Relaxed structures: Au2PbP2

Biaxial strain was applied to Au2PbP2 in the (001) plane. Positive strain is tensile. The atoms and the rest of the lattice relaxed, so that the only stress is the imposed one.

Au2PbP2 (Cmcm), -1.5% biaxial strain in the (001) plane, relaxed in PBEsol (VASP):
{"group": "Cmcm", "cell": {"a": 3.183, "b": 11.22, "c": 11.308}, "sites": [["Au", "4a", 0, 0, 0], ["Au", "4c", 0, 0.225, 0.75], ["P", "8f", 0, 0.2017, 0.5454], ["Pb", "4c", 0, 0.4795, 0.75]]}

Au2PbP2 (Cmcm), -0.75% biaxial strain in the (001) plane, relaxed in PBEsol (VASP):
{"group": "Cmcm", "cell": {"a": 3.207, "b": 11.306, "c": 11.255}, "sites": [["Au", "4a", 0, 0, 0], ["Au", "4c", 0, 0.2238, 0.75], ["P", "8f", 0, 0.2012, 0.5446], ["Pb", "4c", 0, 0.4777, 0.75]]}

Au2PbP2 (Cmcm), +0.75% biaxial strain in the (001) plane, relaxed in PBEsol (VASP):
{"group": "Cmcm", "cell": {"a": 3.255, "b": 11.477, "c": 11.156}, "sites": [["Au", "4a", 0, 0, 0], ["Au", "4c", 0, 0.2218, 0.75], ["P", "8f", 0, 0.2004, 0.5433], ["Pb", "4c", 0, 0.4745, 0.75]]}

Au2PbP2 (Cmcm), +1.5% biaxial strain in the (001) plane, relaxed in PBEsol (VASP):
{"group": "Cmcm", "cell": {"a": 3.28, "b": 11.562, "c": 11.112}, "sites": [["Au", "4a", 0, 0, 0], ["Au", "4c", 0, 0.221, 0.25], ["P", "8f", 0, 0.2001, 0.0426], ["Pb", "4c", 0, 0.4731, 0.25]]}

Au2PbP2 (Cmcm), +1.5% biaxial strain in the (001) plane, other dimensions held, relaxed in PBEsol (VASP):
{"group": "Cmcm", "cell": {"a": 3.28, "b": 11.562, "c": 11.204}, "sites": [["Au", "4a", 0, 0, 0], ["Au", "4c", 0, 0.2213, 0.25], ["P", "8f", 0, 0.2003, 0.0432], ["Pb", "4c", 0, 0.4737, 0.25]]}
